Relaxed structures: TiCu2Al

One point defect at a time was put into TiCu2Al: Al vacancy (site 1 of 3); Al vacancy (site 2 of 3); Cu vacancy (next to 1 Al, 4 Cu and 4 Ti). The perfect cell has 48 atoms. Its lattice was held, and the atoms relaxed.

A neutral Al vacancy (site 1 of 3) in TiCu2Al (P4mm), 48-atom cell, relaxed in r2SCAN:
{"group": "I4mm", "cell": {"a": 6.112, "c": 35.025}, "sites": [["Al", "2a", 0, 0, 0.0247], ["Al", "2a", 0, 0, 0.5207], ["Al", "2a", 0, 0, 0.8624], ["Al", "4b", 0, 0.5, 0.0225], ["Al", "4b", 0, 0.5, 0.3627], ["Al", "8c", 0.2421, 0.2421, 0.973], ["Cu", "2a", 0, 0, 0.0969], ["Cu", "2a", 0, 0, 0.2703], ["Cu", "2a", 0, 0, 0.4442], ["Cu", "2a", 0, 0, 0.5972], ["Cu", "2a", 0, 0, 0.7723], ["Cu", "2a", 0, 0, 0.9338], ["Cu", "4b", 0, 0.5, 0.097], ["Cu", "4b", 0, 0.5, 0.2709], ["Cu", "4b", 0, 0.5, 0.4373], ["Cu", "8c", 0.2206, 0.2206, 0.3972], ["Cu", "8c", 0.2457, 0.2457, 0.5586], ["Cu", "8c", 0.2488, 0.2488, 0.7344], ["Ti", "2a", 0, 0, 0.1912], ["Ti", "2a", 0, 0, 0.6914], ["Ti", "4b", 0, 0.5, 0.1913], ["Ti", "8c", 0.2437, 0.2437, 0.313], ["Ti", "8c", 0.2497, 0.2497, 0.6414]]}

A neutral Al vacancy (site 1 of 3) in TiCu2Al (P4mm), 48-atom cell, relaxed in PBEsol:
{"group": "I4mm", "cell": {"a": 6.092, "c": 34.846}, "sites": [["Al", "2a", 0, 0, 0.0259], ["Al", "2a", 0, 0, 0.5209], ["Al", "2a", 0, 0, 0.8614], ["Al", "4b", 0, 0.5, 0.0233], ["Al", "4b", 0, 0.5, 0.362], ["Al", "8c", 0.2403, 0.2403, 0.9725], ["Cu", "2a", 0, 0, 0.0978], ["Cu", "2a", 0, 0, 0.2698], ["Cu", "2a", 0, 0, 0.4445], ["Cu", "2a", 0, 0, 0.5985], ["Cu", "2a", 0, 0, 0.7722], ["Cu", "2a", 0, 0, 0.9323], ["Cu", "4b", 0, 0.5, 0.098], ["Cu", "4b", 0, 0.5, 0.2706], ["Cu", "4b", 0, 0.5, 0.4366], ["Cu", "8c", 0.2177, 0.2177, 0.3965], ["Cu", "8c", 0.2444, 0.2444, 0.5597], ["Cu", "8c", 0.2484, 0.2484, 0.734], ["Ti", "2a", 0, 0, 0.1913], ["Ti", "2a", 0, 0, 0.6915], ["Ti", "4b", 0, 0.5, 0.1914], ["Ti", "8c", 0.2434, 0.2434, 0.3125], ["Ti", "8c", 0.2498, 0.2498, 0.642]]}

A neutral Al vacancy (site 2 of 3) in TiCu2Al (P4mm), 48-atom cell, relaxed in r2SCAN:
{"group": "I4mm", "cell": {"a": 6.112, "c": 35.025}, "sites": [["Al", "2a", 0, 0, 0.7252], ["Al", "4b", 0, 0.5, 0.2245], ["Al", "8c", 0.2351, 0.2351, 0.2706], ["Al", "8c", 0.2489, 0.2489, 0.6133], ["Cu", "2a", 0, 0, 0.1493], ["Cu", "2a", 0, 0, 0.3116], ["Cu", "2a", 0, 0, 0.4829], ["Cu", "2a", 0, 0, 0.6534], ["Cu", "2a", 0, 0, 0.8035], ["Cu", "2a", 0, 0, 0.9828], ["Cu", "4b", 0, 0.5, 0.1521], ["Cu", "4b", 0, 0.5, 0.3074], ["Cu", "4b", 0, 0.5, 0.4829], ["Cu", "8c", 0.2328, 0.2328, 0.1916], ["Cu", "8c", 0.244, 0.244, 0.8459], ["Cu", "8c", 0.2498, 0.2498, 0.5194], ["Ti", "2a", 0, 0, 0.0617], ["Ti", "2a", 0, 0, 0.3903], ["Ti", "2a", 0, 0, 0.562], ["Ti", "2a", 0, 0, 0.8907], ["Ti", "4b", 0, 0.5, 0.062], ["Ti", "4b", 0, 0.5, 0.3901], ["Ti", "8c", 0.25, 0.25, 0.4401]]}

A neutral Al vacancy (site 2 of 3) in TiCu2Al (P4mm), 48-atom cell, relaxed in PBEsol:
{"group": "I4mm", "cell": {"a": 6.092, "c": 34.846}, "sites": [["Al", "2a", 0, 0, 0.7249], ["Al", "4b", 0, 0.5, 0.2244], ["Al", "8c", 0.2349, 0.2349, 0.271], ["Al", "8c", 0.2482, 0.2482, 0.6128], ["Cu", "2a", 0, 0, 0.1485], ["Cu", "2a", 0, 0, 0.3124], ["Cu", "2a", 0, 0, 0.4826], ["Cu", "2a", 0, 0, 0.6535], ["Cu", "2a", 0, 0, 0.804], ["Cu", "2a", 0, 0, 0.9824], ["Cu", "4b", 0, 0.5, 0.1519], ["Cu", "4b", 0, 0.5, 0.3081], ["Cu", "4b", 0, 0.5, 0.4825], ["Cu", "8c", 0.2305, 0.2305, 0.1916], ["Cu", "8c", 0.2436, 0.2436, 0.8466], ["Cu", "8c", 0.25, 0.25, 0.5192], ["Ti", "2a", 0, 0, 0.0614], ["Ti", "2a", 0, 0, 0.3906], ["Ti", "2a", 0, 0, 0.5615], ["Ti", "2a", 0, 0, 0.8911], ["Ti", "4b", 0, 0.5, 0.0616], ["Ti", "4b", 0, 0.5, 0.3904], ["Ti", "8c", 0.2498, 0.2498, 0.44]]}

A neutral Cu vacancy (next to 1 Al, 4 Cu and 4 Ti) in TiCu2Al (P4mm), 48-atom cell, relaxed in r2SCAN (doubtful: the result may have an error that comes from the set-up or the analysis):
{"group": "I4mm", "cell": {"a": 6.112, "c": 35.025}, "sites": [["Al", "2a", 0, 0, 0.0283], ["Al", "2a", 0, 0, 0.3613], ["Al", "2a", 0, 0, 0.5196], ["Al", "2a", 0, 0, 0.8622], ["Al", "4b", 0, 0.5, 0.025], ["Al", "4b", 0, 0.5, 0.3619], ["Al", "8c", 0.2404, 0.2404, 0.9758], ["Cu", "2a", 0, 0, 0.0973], ["Cu", "2a", 0, 0, 0.2688], ["Cu", "2a", 0, 0, 0.4429], ["Cu", "2a", 0, 0, 0.7679], ["Cu", "2a", 0, 0, 0.9364], ["Cu", "4b", 0, 0.5, 0.0971], ["Cu", "4b", 0, 0.5, 0.2683], ["Cu", "4b", 0, 0.5, 0.4398], ["Cu", "8c", 0.2301, 0.2301, 0.5604], ["Cu", "8c", 0.2442, 0.2442, 0.4011], ["Cu", "8c", 0.2462, 0.2462, 0.2318], ["Ti", "2a", 0, 0, 0.1872], ["Ti", "2a", 0, 0, 0.6913], ["Ti", "4b", 0, 0.5, 0.189], ["Ti", "8c", 0.2421, 0.2421, 0.6393], ["Ti", "8c", 0.2489, 0.2489, 0.8108]]}

A neutral Cu vacancy (next to 1 Al, 4 Cu and 4 Ti) in TiCu2Al (P4mm), 48-atom cell, relaxed in PBEsol (doubtful: the result may have an error that comes from the set-up or the analysis):
{"group": "I4mm", "cell": {"a": 6.092, "c": 34.846}, "sites": [["Al", "2a", 0, 0, 0.0299], ["Al", "2a", 0, 0, 0.36], ["Al", "2a", 0, 0, 0.5193], ["Al", "2a", 0, 0, 0.8616], ["Al", "4b", 0, 0.5, 0.0259], ["Al", "4b", 0, 0.5, 0.3612], ["Al", "8c", 0.2385, 0.2385, 0.9755], ["Cu", "2a", 0, 0, 0.0986], ["Cu", "2a", 0, 0, 0.2689], ["Cu", "2a", 0, 0, 0.4431], ["Cu", "2a", 0, 0, 0.7676], ["Cu", "2a", 0, 0, 0.935], ["Cu", "4b", 0, 0.5, 0.0981], ["Cu", "4b", 0, 0.5, 0.2681], ["Cu", "4b", 0, 0.5, 0.4391], ["Cu", "8c", 0.2269, 0.2269, 0.5616], ["Cu", "8c", 0.2418, 0.2418, 0.4006], ["Cu", "8c", 0.2455, 0.2455, 0.2314], ["Ti", "2a", 0, 0, 0.187], ["Ti", "2a", 0, 0, 0.6916], ["Ti", "4b", 0, 0.5, 0.189], ["Ti", "8c", 0.2408, 0.2408, 0.6398], ["Ti", "8c", 0.248, 0.248, 0.8103]]}
